Relaxed structures: YCoGa5

One point defect at a time was put into YCoGa5: Ga vacancy (12-fold site); Ga-on-Y antisite; Co interstitial. The perfect cell has 28 atoms. Its lattice was held, and the atoms relaxed.

YCoGa5 (P4/mmm), relaxed in PBE (GPAW):
{"group": "P4/mmm", "cell": {"a": 4.229, "c": 6.841}, "sites": [["Co", "1b", 0, 0, 0.5], ["Ga", "1c", 0.5, 0.5, 0], ["Ga", "4i", 0, 0.5, 0.3107], ["Y", "1a", 0, 0, 0]]}

A neutral Ga vacancy (12-fold site) in YCoGa5 (P4/mmm), 28-atom cell, relaxed in PBE (GPAW):
{"group": "I4/mmm", "cell": {"a": 8.457, "c": 13.682}, "sites": [["Co", "8f", 0.25, 0.25, 0.25], ["Ga", "2b", 0, 0, 0.5], ["Ga", "4c", 0, 0.5, 0], ["Ga", "16n", 0, 0.2438, 0.154], ["Ga", "16n", 0, 0.2527, 0.3444], ["Y", "8h", 0.2486, 0.2486, 0.5]]}

A neutral Ga-on-Y antisite in YCoGa5 (P4/mmm), 28-atom cell, relaxed in PBE (GPAW):
{"group": "I4/mmm", "cell": {"a": 8.457, "c": 13.682}, "sites": [["Co", "4d", 0, 0.5, 0.25], ["Co", "4e", 0, 0, 0.2555], ["Ga", "2a", 0, 0, 0], ["Ga", "8h", 0.2446, 0.2446, 0], ["Ga", "16n", 0, 0.2448, 0.1542], ["Ga", "16n", 0, 0.2523, 0.3455], ["Y", "2b", 0, 0, 0.5], ["Y", "4c", 0, 0.5, 0]]}

A neutral Co interstitial in YCoGa5 (P4/mmm), 28-atom cell, spin-polarized, relaxed in PBE (GPAW):
{"group": "I4mm", "cell": {"a": 8.457, "c": 13.682}, "sites": [["Co", "2a", 0, 0, 0.5876], ["Co", "8c", 0.2486, 0.2486, 0.4988], ["Ga", "2a", 0, 0, 0.2497], ["Ga", "2a", 0, 0, 0.765], ["Ga", "4b", 0, 0.5, 0.2495], ["Ga", "8d", 0, 0.2436, 0.4048], ["Ga", "8d", 0, 0.2466, 0.0948], ["Ga", "8d", 0, 0.2521, 0.9054], ["Ga", "8d", 0, 0.2849, 0.5946], ["Y", "8c", 0.2499, 0.2499, 0.7499]]}
